Relaxed structures: GaAl3As2Sb2

In GaAl3As2Sb2, a fraction x of the Sb atoms was replaced by Bi. Every composition used one cell of 8 atoms with 2 of these sites, and the atoms and the lattice relaxed.

GaAl3As2Sb2 (Cm), relaxed in r2SCAN (our DFT code):
{"group": "Cm", "cell": {"a": 13.915, "b": 4.185, "c": 7.244, "beta": 100.02}, "sites": [["Al", "2a", 0.0077, 0.5, 0.5016], ["Al", "2a", 0.0081, 0, 0.0035], ["Al", "2a", 0.2408, 0, 0.7475], ["As", "2a", 0.0612, 0, 0.687], ["As", "2a", 0.0629, 0.5, 0.1875], ["Ga", "2a", 0.2429, 0.5, 0.2473], ["Sb", "2a", 0.313, 0, 0.4376], ["Sb", "2a", 0.3135, 0.5, 0.9379]]}

GaAl3As2Sb2 (Cm), relaxed in PBEsol+D3(BJ) (VASP):
{"group": "Cm", "cell": {"a": 13.765, "b": 4.14, "c": 7.165, "beta": 100.03}, "sites": [["Al", "2a", 0.0079, 0.5, 0.5015], ["Al", "2a", 0.0086, 0, 0.0039], ["Al", "2a", 0.2403, 0, 0.7473], ["As", "2a", 0.0603, 0, 0.6867], ["As", "2a", 0.0628, 0.5, 0.1874], ["Ga", "2a", 0.2428, 0.5, 0.2473], ["Sb", "2a", 0.3133, 0, 0.4375], ["Sb", "2a", 0.314, 0.5, 0.9384]]}

GaAl3As2Sb2 (Cm), relaxed in vdW-DF2 (VASP):
{"group": "Cm", "cell": {"a": 14.378, "b": 4.325, "c": 7.483, "beta": 100.03}, "sites": [["Al", "2a", 0.0073, 0, 0.0025], ["Al", "2a", 0.0075, 0.5, 0.5022], ["Al", "2a", 0.2413, 0, 0.748], ["As", "2a", 0.0617, 0.5, 0.187], ["As", "2a", 0.0624, 0, 0.6874], ["Ga", "2a", 0.2435, 0.5, 0.2474], ["Sb", "2a", 0.3131, 0.5, 0.9355], ["Sb", "2a", 0.3134, 0, 0.4401]]}

GaAl3As2Sb2 (Cm), relaxed in r2SCAN50 (VASP):
{"group": "Cm", "cell": {"a": 13.776, "b": 4.136, "c": 7.143, "beta": 100.03}, "sites": [["Al", "2a", 0.0077, 0.5, 0.5016], ["Al", "2a", 0.0082, 0, 0.0035], ["Al", "2a", 0.2406, 0, 0.7476], ["As", "2a", 0.0612, 0, 0.6868], ["As", "2a", 0.063, 0.5, 0.1873], ["Ga", "2a", 0.2427, 0.5, 0.2476], ["Sb", "2a", 0.3131, 0, 0.4375], ["Sb", "2a", 0.3136, 0.5, 0.938]]}

GaAl3As2BiSb (Cm), relaxed in PBEsol (our DFT code):
{"group": "Cm", "cell": {"a": 14.005, "b": 4.205, "c": 7.285, "beta": 99.99}, "sites": [["Al", "2a", 0.0065, 0.5, 0.5014], ["Al", "2a", 0.0123, 0, 0.005], ["Al", "2a", 0.2381, 0, 0.7412], ["As", "2a", 0.0597, 0, 0.6848], ["As", "2a", 0.0637, 0.5, 0.1898], ["Bi", "2a", 0.3146, 0.5, 0.9381], ["Ga", "2a", 0.2423, 0.5, 0.2522], ["Sb", "2a", 0.3129, 0, 0.4375]]}

GaAl3As2BiSb (Cm), relaxed in PBEsol+D3(BJ) (VASP):
{"group": "Cm", "cell": {"a": 13.884, "b": 4.168, "c": 7.216, "beta": 99.98}, "sites": [["Al", "2a", 0.0066, 0.5, 0.5014], ["Al", "2a", 0.0128, 0, 0.0054], ["Al", "2a", 0.2376, 0, 0.7409], ["As", "2a", 0.0591, 0, 0.6846], ["As", "2a", 0.0636, 0.5, 0.1898], ["Bi", "2a", 0.315, 0.5, 0.9382], ["Ga", "2a", 0.2422, 0.5, 0.2523], ["Sb", "2a", 0.3131, 0, 0.4373]]}

GaAl3As2BiSb (Cm), relaxed in vdW-DF2 (VASP):
{"group": "Cm", "cell": {"a": 14.529, "b": 4.362, "c": 7.554, "beta": 99.99}, "sites": [["Al", "2a", 0.0061, 0.5, 0.5022], ["Al", "2a", 0.0112, 0, 0.0041], ["Al", "2a", 0.2387, 0, 0.7413], ["As", "2a", 0.0615, 0, 0.6855], ["As", "2a", 0.0626, 0.5, 0.1896], ["Bi", "2a", 0.3138, 0.5, 0.9352], ["Ga", "2a", 0.2429, 0.5, 0.252], ["Sb", "2a", 0.3131, 0, 0.44]]}

GaAl3As2BiSb (Cm), relaxed in HSE06 (VASP):
{"group": "Cm", "cell": {"a": 14.021, "b": 4.21, "c": 7.291, "beta": 99.98}, "sites": [["Al", "2a", 0.0065, 0.5, 0.5017], ["Al", "2a", 0.0116, 0, 0.0045], ["Al", "2a", 0.2387, 0, 0.7419], ["As", "2a", 0.0605, 0, 0.6853], ["As", "2a", 0.0633, 0.5, 0.1895], ["Bi", "2a", 0.3143, 0.5, 0.9374], ["Ga", "2a", 0.2422, 0.5, 0.2519], ["Sb", "2a", 0.3129, 0, 0.4378]]}

GaAl3As2BiSb (Cm), relaxed in r2SCAN50 (VASP):
{"group": "Cm", "cell": {"a": 13.869, "b": 4.158, "c": 7.184, "beta": 99.99}, "sites": [["Al", "2a", 0.0066, 0.5, 0.5017], ["Al", "2a", 0.0114, 0, 0.0047], ["Al", "2a", 0.2386, 0, 0.7426], ["As", "2a", 0.0604, 0, 0.6853], ["As", "2a", 0.0636, 0.5, 0.1892], ["Bi", "2a", 0.3145, 0.5, 0.9375], ["Ga", "2a", 0.2421, 0.5, 0.2517], ["Sb", "2a", 0.3128, 0, 0.4373]]}

GaAl3As2BiSb (Cm), relaxed in LDA (CP2K):
{"group": "Cm", "cell": {"a": 13.866, "b": 4.172, "c": 7.221, "beta": 100.03}, "sites": [["Al", "2a", 0.0063, 0.5, 0.5013], ["Al", "2a", 0.0114, 0, 0.0043], ["Al", "2a", 0.2391, 0, 0.7422], ["As", "2a", 0.0603, 0, 0.685], ["As", "2a", 0.0633, 0.5, 0.1892], ["Bi", "2a", 0.314, 0.5, 0.9378], ["Ga", "2a", 0.2426, 0.5, 0.2524], ["Sb", "2a", 0.3128, 0, 0.4379]]}

GaAl3As2Bi2 (Cm), relaxed in PBEsol (our DFT code):
{"group": "Cm", "cell": {"a": 14.143, "b": 4.241, "c": 7.334, "beta": 100.02}, "sites": [["Al", "2a", 0.0105, 0.5, 0.5024], ["Al", "2a", 0.0111, 0, 0.0048], ["Al", "2a", 0.2371, 0, 0.7468], ["As", "2a", 0.0604, 0, 0.6868], ["As", "2a", 0.0628, 0.5, 0.1874], ["Bi", "2a", 0.3138, 0, 0.4387], ["Bi", "2a", 0.3145, 0.5, 0.9373], ["Ga", "2a", 0.2398, 0.5, 0.2459]]}

GaAl3As2Bi2 (Cm), relaxed in PBEsol+D3(BJ) (VASP):
{"group": "Cm", "cell": {"a": 14.025, "b": 4.202, "c": 7.266, "beta": 100.02}, "sites": [["Al", "2a", 0.0109, 0.5, 0.5023], ["Al", "2a", 0.0116, 0, 0.0051], ["Al", "2a", 0.2365, 0, 0.7466], ["As", "2a", 0.0597, 0, 0.6866], ["As", "2a", 0.0626, 0.5, 0.1873], ["Bi", "2a", 0.3142, 0, 0.4388], ["Bi", "2a", 0.315, 0.5, 0.9375], ["Ga", "2a", 0.2396, 0.5, 0.2458]]}

GaAl3As2Bi2 (Cm), relaxed in vdW-DF2 (VASP):
{"group": "Cm", "cell": {"a": 14.71, "b": 4.406, "c": 7.618, "beta": 99.99}, "sites": [["Al", "2a", 0.0105, 0, 0.004], ["Al", "2a", 0.0106, 0.5, 0.5034], ["Al", "2a", 0.2374, 0, 0.747], ["As", "2a", 0.0612, 0.5, 0.1871], ["As", "2a", 0.0623, 0, 0.6876], ["Bi", "2a", 0.3141, 0.5, 0.9347], ["Bi", "2a", 0.3142, 0, 0.4408], ["Ga", "2a", 0.2396, 0.5, 0.2454]]}

GaAl3As2Bi2 (Cm), relaxed in HSE06 (VASP):
{"group": "Cm", "cell": {"a": 14.136, "b": 4.24, "c": 7.339, "beta": 100.0}, "sites": [["Al", "2a", 0.0101, 0.5, 0.5026], ["Al", "2a", 0.0104, 0, 0.0043], ["Al", "2a", 0.2379, 0, 0.7468], ["As", "2a", 0.0612, 0, 0.6872], ["As", "2a", 0.0625, 0.5, 0.1874], ["Bi", "2a", 0.3137, 0, 0.439], ["Bi", "2a", 0.3141, 0.5, 0.9367], ["Ga", "2a", 0.2401, 0.5, 0.246]]}
